Relaxed structures: C14H12O8S4

A uniaxial stress strained C14H12O8S4 along [001]. Positive strain is tensile. The atoms and the rest of the lattice relaxed, so that the only stress is the imposed one.

C14H12O8S4 (P-1), -1% uniaxial strain along [001], relaxed in r2SCAN+D3(BJ):
{"group": "P-1", "cell": {"a": 6.856, "b": 7.784, "c": 8.287, "alpha": 103.23, "beta": 98.1, "gamma": 99.54}, "sites": [["C", "2i", 0.0776, 0.0968, 0.7685], ["C", "2i", 0.0783, 0.5452, 0.9751], ["C", "2i", 0.3193, 0.6753, 0.8008], ["C", "2i", 0.3371, 0.2472, 0.4865], ["C", "2i", 0.3653, 0.1749, 0.9837], ["C", "2i", 0.3887, 0.7196, 0.6513], ["C", "2i", 0.4301, 0.7102, 0.9575], ["H", "2i", 0.0082, 0.1663, 0.6836], ["H", "2i", 0.0115, 0.9201, 0.1356], ["H", "2i", 0.0984, 0.9664, 0.699], ["H", "2i", 0.183, 0.2658, 0.4647], ["H", "2i", 0.3417, 0.1058, 0.4761], ["H", "2i", 0.4172, 0.3289, 0.6098], ["O", "2i", 0.2735, 0.2099, 0.845], ["O", "2i", 0.2834, 0.7682, 0.5469], ["O", "2i", 0.295, 0.0599, 0.0476], ["O", "2i", 0.4263, 0.307, 0.3565], ["S", "2i", 0.0668, 0.5732, 0.7696], ["S", "2i", 0.3102, 0.643, 0.1105]]}

C14H12O8S4 (P-1), -1% uniaxial strain along [001], relaxed in rVV10:
{"group": "P-1", "cell": {"a": 6.864, "b": 7.738, "c": 8.299, "alpha": 102.38, "beta": 99.11, "gamma": 99.13}, "sites": [["C", "2i", 0.0713, 0.0945, 0.7647], ["C", "2i", 0.0778, 0.5454, 0.9746], ["C", "2i", 0.3174, 0.6765, 0.798], ["C", "2i", 0.3372, 0.2438, 0.4882], ["C", "2i", 0.3636, 0.1735, 0.9854], ["C", "2i", 0.385, 0.7216, 0.648], ["C", "2i", 0.4308, 0.7116, 0.9558], ["H", "2i", 0.0002, 0.8327, 0.3196], ["H", "2i", 0.0168, 0.9261, 0.1398], ["H", "2i", 0.0936, 0.9649, 0.6934], ["H", "2i", 0.1813, 0.2614, 0.4624], ["H", "2i", 0.3443, 0.1014, 0.4788], ["H", "2i", 0.4155, 0.3259, 0.6127], ["O", "2i", 0.2696, 0.2089, 0.8433], ["O", "2i", 0.2785, 0.7738, 0.5422], ["O", "2i", 0.2931, 0.0579, 0.0513], ["O", "2i", 0.4282, 0.3074, 0.359], ["S", "2i", 0.0629, 0.5735, 0.7664], ["S", "2i", 0.313, 0.644, 0.1109]]}

C14H12O8S4 (P-1), -1% uniaxial strain along [001], relaxed in r2SCAN+D4:
{"group": "P-1", "cell": {"a": 6.865, "b": 7.812, "c": 8.308, "alpha": 103.08, "beta": 98.04, "gamma": 99.67}, "sites": [["C", "2i", 0.0783, 0.545, 0.9751], ["C", "2i", 0.0789, 0.0968, 0.7693], ["C", "2i", 0.3195, 0.6752, 0.8013], ["C", "2i", 0.3373, 0.2472, 0.4857], ["C", "2i", 0.366, 0.1749, 0.9838], ["C", "2i", 0.3889, 0.7194, 0.6522], ["C", "2i", 0.4298, 0.7102, 0.9576], ["H", "2i", 0.0099, 0.1658, 0.6842], ["H", "2i", 0.0106, 0.9201, 0.1353], ["H", "2i", 0.0998, 0.967, 0.7004], ["H", "2i", 0.1835, 0.2658, 0.4643], ["H", "2i", 0.3416, 0.1064, 0.4756], ["H", "2i", 0.4177, 0.3285, 0.6084], ["O", "2i", 0.2744, 0.21, 0.8456], ["O", "2i", 0.2836, 0.7673, 0.5478], ["O", "2i", 0.2958, 0.06, 0.0475], ["O", "2i", 0.4262, 0.3065, 0.3556], ["S", "2i", 0.0675, 0.5728, 0.7701], ["S", "2i", 0.3098, 0.6426, 0.11]]}

C14H12O8S4 (P-1), -0.5% uniaxial strain along [001], relaxed in r2SCAN+D3(BJ):
{"group": "P-1", "cell": {"a": 6.844, "b": 7.775, "c": 8.328, "alpha": 103.16, "beta": 98.1, "gamma": 99.47}, "sites": [["C", "2i", 0.0779, 0.0961, 0.7674], ["C", "2i", 0.0781, 0.5453, 0.9751], ["C", "2i", 0.3196, 0.6753, 0.8013], ["C", "2i", 0.3373, 0.2469, 0.4855], ["C", "2i", 0.3644, 0.1749, 0.9839], ["C", "2i", 0.3885, 0.7194, 0.6523], ["C", "2i", 0.4305, 0.7106, 0.9574], ["H", "2i", 0.0076, 0.1679, 0.6852], ["H", "2i", 0.0109, 0.9244, 0.1378], ["H", "2i", 0.1, 0.9673, 0.6956], ["H", "2i", 0.1827, 0.2652, 0.4643], ["H", "2i", 0.3428, 0.1057, 0.4758], ["H", "2i", 0.4181, 0.3291, 0.6078], ["O", "2i", 0.2738, 0.2092, 0.8446], ["O", "2i", 0.2817, 0.766, 0.5476], ["O", "2i", 0.2933, 0.0603, 0.0476], ["O", "2i", 0.4258, 0.3065, 0.3554], ["S", "2i", 0.0666, 0.5735, 0.7706], ["S", "2i", 0.3103, 0.6434, 0.1096]]}

C14H12O8S4 (P-1), -0.5% uniaxial strain along [001], relaxed in r2SCAN+D4:
{"group": "P-1", "cell": {"a": 6.855, "b": 7.801, "c": 8.349, "alpha": 103.07, "beta": 98.04, "gamma": 99.61}, "sites": [["C", "2i", 0.0783, 0.5451, 0.9752], ["C", "2i", 0.0793, 0.0969, 0.7685], ["C", "2i", 0.3198, 0.6754, 0.8021], ["C", "2i", 0.3379, 0.2468, 0.4847], ["C", "2i", 0.3653, 0.175, 0.9837], ["C", "2i", 0.3887, 0.7191, 0.6533], ["C", "2i", 0.4302, 0.7103, 0.9575], ["H", "2i", 0.0092, 0.1681, 0.6862], ["H", "2i", 0.0098, 0.9234, 0.137], ["H", "2i", 0.1008, 0.9683, 0.6972], ["H", "2i", 0.1836, 0.2651, 0.4639], ["H", "2i", 0.3427, 0.1059, 0.475], ["H", "2i", 0.4188, 0.3286, 0.6065], ["O", "2i", 0.2749, 0.2098, 0.8455], ["O", "2i", 0.2824, 0.7661, 0.5491], ["O", "2i", 0.2943, 0.0604, 0.0472], ["O", "2i", 0.4258, 0.3059, 0.3546], ["S", "2i", 0.0674, 0.5731, 0.7713], ["S", "2i", 0.3101, 0.6427, 0.1094]]}

C14H12O8S4 (P-1), +0.5% uniaxial strain along [001], relaxed in r2SCAN+D3(BJ):
{"group": "P-1", "cell": {"a": 6.824, "b": 7.755, "c": 8.412, "alpha": 103.0, "beta": 98.23, "gamma": 99.35}, "sites": [["C", "2i", 0.0778, 0.0958, 0.7672], ["C", "2i", 0.0785, 0.5454, 0.9754], ["C", "2i", 0.3204, 0.6757, 0.8031], ["C", "2i", 0.3391, 0.2472, 0.4838], ["C", "2i", 0.3633, 0.1741, 0.9834], ["C", "2i", 0.3881, 0.7189, 0.6547], ["C", "2i", 0.4315, 0.7109, 0.9576], ["H", "2i", 0.0078, 0.1683, 0.6859], ["H", "2i", 0.0118, 0.9252, 0.1395], ["H", "2i", 0.1005, 0.9671, 0.6961], ["H", "2i", 0.1844, 0.2668, 0.4643], ["H", "2i", 0.344, 0.1054, 0.4739], ["H", "2i", 0.4224, 0.329, 0.6042], ["O", "2i", 0.2741, 0.2081, 0.8445], ["O", "2i", 0.2796, 0.7643, 0.5505], ["O", "2i", 0.2906, 0.0601, 0.0469], ["O", "2i", 0.4249, 0.3051, 0.3531], ["S", "2i", 0.0669, 0.5737, 0.7727], ["S", "2i", 0.3117, 0.6436, 0.1086]]}

C14H12O8S4 (P-1), +0.5% uniaxial strain along [001], relaxed in r2SCAN+D4:
{"group": "P-1", "cell": {"a": 6.838, "b": 7.788, "c": 8.434, "alpha": 102.9, "beta": 98.12, "gamma": 99.57}, "sites": [["C", "2i", 0.0785, 0.5451, 0.9754], ["C", "2i", 0.0792, 0.0964, 0.7683], ["C", "2i", 0.3205, 0.6757, 0.8039], ["C", "2i", 0.3395, 0.2466, 0.4826], ["C", "2i", 0.3641, 0.1745, 0.9834], ["C", "2i", 0.3883, 0.7189, 0.6559], ["C", "2i", 0.4311, 0.7106, 0.9579], ["H", "2i", 0.0099, 0.1683, 0.6868], ["H", "2i", 0.0107, 0.9244, 0.1387], ["H", "2i", 0.101, 0.968, 0.6979], ["H", "2i", 0.1852, 0.2661, 0.4638], ["H", "2i", 0.3434, 0.1054, 0.4731], ["H", "2i", 0.4232, 0.3278, 0.6025], ["O", "2i", 0.275, 0.209, 0.8455], ["O", "2i", 0.2802, 0.7643, 0.5523], ["O", "2i", 0.2918, 0.0606, 0.0466], ["O", "2i", 0.4252, 0.3046, 0.3522], ["S", "2i", 0.0675, 0.5733, 0.7736], ["S", "2i", 0.3109, 0.6425, 0.1081]]}

C14H12O8S4 (P-1), +1% uniaxial strain along [001], relaxed in r2SCAN+D3(BJ):
{"group": "P-1", "cell": {"a": 6.821, "b": 7.748, "c": 8.455, "alpha": 102.94, "beta": 98.27, "gamma": 99.42}, "sites": [["C", "2i", 0.0777, 0.0961, 0.767], ["C", "2i", 0.0784, 0.5453, 0.9755], ["C", "2i", 0.3206, 0.6758, 0.8041], ["C", "2i", 0.3402, 0.2467, 0.4825], ["C", "2i", 0.3626, 0.1746, 0.9829], ["C", "2i", 0.388, 0.7193, 0.6563], ["C", "2i", 0.4319, 0.7107, 0.958], ["H", "2i", 0.0081, 0.1689, 0.686], ["H", "2i", 0.0126, 0.9252, 0.1407], ["H", "2i", 0.0997, 0.9672, 0.6962], ["H", "2i", 0.1856, 0.267, 0.4644], ["H", "2i", 0.3439, 0.1047, 0.4728], ["H", "2i", 0.4249, 0.3285, 0.602], ["O", "2i", 0.2743, 0.2085, 0.8444], ["O", "2i", 0.2787, 0.7639, 0.5525], ["O", "2i", 0.2894, 0.0605, 0.046], ["O", "2i", 0.425, 0.3043, 0.3518], ["S", "2i", 0.0667, 0.5737, 0.7741], ["S", "2i", 0.3115, 0.6427, 0.1079]]}

C14H12O8S4 (P-1), +1% uniaxial strain along [001], relaxed in r2SCAN+D4:
{"group": "P-1", "cell": {"a": 6.834, "b": 7.778, "c": 8.476, "alpha": 102.88, "beta": 98.17, "gamma": 99.58}, "sites": [["C", "2i", 0.0786, 0.5452, 0.9755], ["C", "2i", 0.0788, 0.0967, 0.7682], ["C", "2i", 0.3208, 0.6759, 0.8049], ["C", "2i", 0.3406, 0.2464, 0.4815], ["C", "2i", 0.3633, 0.1748, 0.9831], ["C", "2i", 0.3882, 0.7194, 0.6575], ["C", "2i", 0.4315, 0.7106, 0.9581], ["H", "2i", 0.0098, 0.169, 0.687], ["H", "2i", 0.0117, 0.9242, 0.1397], ["H", "2i", 0.1004, 0.968, 0.698], ["H", "2i", 0.1864, 0.2669, 0.4639], ["H", "2i", 0.3436, 0.1048, 0.472], ["H", "2i", 0.4258, 0.3276, 0.6005], ["O", "2i", 0.275, 0.209, 0.8453], ["O", "2i", 0.2792, 0.764, 0.5541], ["O", "2i", 0.2904, 0.0606, 0.0458], ["O", "2i", 0.4252, 0.3039, 0.3509], ["S", "2i", 0.0674, 0.5736, 0.7747], ["S", "2i", 0.3113, 0.6423, 0.1075]]}

C14H12O8S4 (P-1), +1% uniaxial strain along [001], other dimensions held, relaxed in r2SCAN+D3(BJ):
{"group": "P-1", "cell": {"a": 6.85, "b": 7.764, "c": 8.459, "alpha": 103.33, "beta": 98.23, "gamma": 99.56}, "sites": [["C", "2i", 0.0782, 0.0962, 0.767], ["C", "2i", 0.0784, 0.5452, 0.9756], ["C", "2i", 0.3202, 0.6754, 0.8049], ["C", "2i", 0.3422, 0.2476, 0.4818], ["C", "2i", 0.3634, 0.1748, 0.9819], ["C", "2i", 0.3874, 0.7187, 0.6573], ["C", "2i", 0.4313, 0.7105, 0.9588], ["H", "2i", 0.0106, 0.1669, 0.6839], ["H", "2i", 0.0123, 0.921, 0.1401], ["H", "2i", 0.0986, 0.9654, 0.6985], ["H", "2i", 0.1892, 0.2704, 0.4653], ["H", "2i", 0.3426, 0.1048, 0.4698], ["H", "2i", 0.4288, 0.3278, 0.6015], ["O", "2i", 0.2747, 0.2088, 0.8441], ["O", "2i", 0.2789, 0.7639, 0.5543], ["O", "2i", 0.2904, 0.0609, 0.0445], ["O", "2i", 0.4266, 0.3052, 0.3513], ["S", "2i", 0.067, 0.5733, 0.7743], ["S", "2i", 0.3112, 0.6429, 0.1084]]}

C14H12O8S4 (P-1), +1% uniaxial strain along [001], other dimensions held, relaxed in rVV10:
{"group": "P-1", "cell": {"a": 6.847, "b": 7.719, "c": 8.472, "alpha": 102.51, "beta": 99.31, "gamma": 99.16}, "sites": [["C", "2i", 0.0705, 0.0937, 0.7618], ["C", "2i", 0.078, 0.5456, 0.9753], ["C", "2i", 0.3187, 0.677, 0.8027], ["C", "2i", 0.3426, 0.2451, 0.484], ["C", "2i", 0.3606, 0.1731, 0.9827], ["C", "2i", 0.384, 0.7208, 0.6544], ["C", "2i", 0.4327, 0.7123, 0.9578], ["H", "2i", 0.0003, 0.1685, 0.6802], ["H", "2i", 0.0186, 0.9281, 0.1455], ["H", "2i", 0.0921, 0.9641, 0.6905], ["H", "2i", 0.1879, 0.268, 0.4646], ["H", "2i", 0.3441, 0.101, 0.4728], ["H", "2i", 0.4292, 0.3256, 0.6048], ["O", "2i", 0.2699, 0.2071, 0.8412], ["O", "2i", 0.2736, 0.7688, 0.5496], ["O", "2i", 0.2869, 0.0588, 0.0473], ["O", "2i", 0.4279, 0.3053, 0.3533], ["S", "2i", 0.0629, 0.574, 0.7714], ["S", "2i", 0.3144, 0.6444, 0.1093]]}

C14H12O8S4 (P-1), +1% uniaxial strain along [001], other dimensions held, relaxed in r2SCAN+D4:
{"group": "P-1", "cell": {"a": 6.858, "b": 7.796, "c": 8.481, "alpha": 103.21, "beta": 98.17, "gamma": 99.71}, "sites": [["C", "2i", 0.0785, 0.5448, 0.9756], ["C", "2i", 0.0788, 0.0963, 0.7692], ["C", "2i", 0.3203, 0.675, 0.8053], ["C", "2i", 0.3418, 0.2469, 0.4802], ["C", "2i", 0.3642, 0.1749, 0.9824], ["C", "2i", 0.3877, 0.7187, 0.6583], ["C", "2i", 0.4309, 0.7103, 0.9587], ["H", "2i", 0.0123, 0.1649, 0.684], ["H", "2i", 0.0124, 0.9182, 0.1381], ["H", "2i", 0.0986, 0.965, 0.7034], ["H", "2i", 0.1895, 0.2706, 0.4645], ["H", "2i", 0.3407, 0.1044, 0.4672], ["H", "2i", 0.4289, 0.3254, 0.5998], ["O", "2i", 0.2751, 0.2089, 0.8452], ["O", "2i", 0.2797, 0.7643, 0.5559], ["O", "2i", 0.2917, 0.0608, 0.0447], ["O", "2i", 0.4267, 0.3052, 0.3506], ["S", "2i", 0.0676, 0.5722, 0.7747], ["S", "2i", 0.311, 0.6423, 0.1079]]}
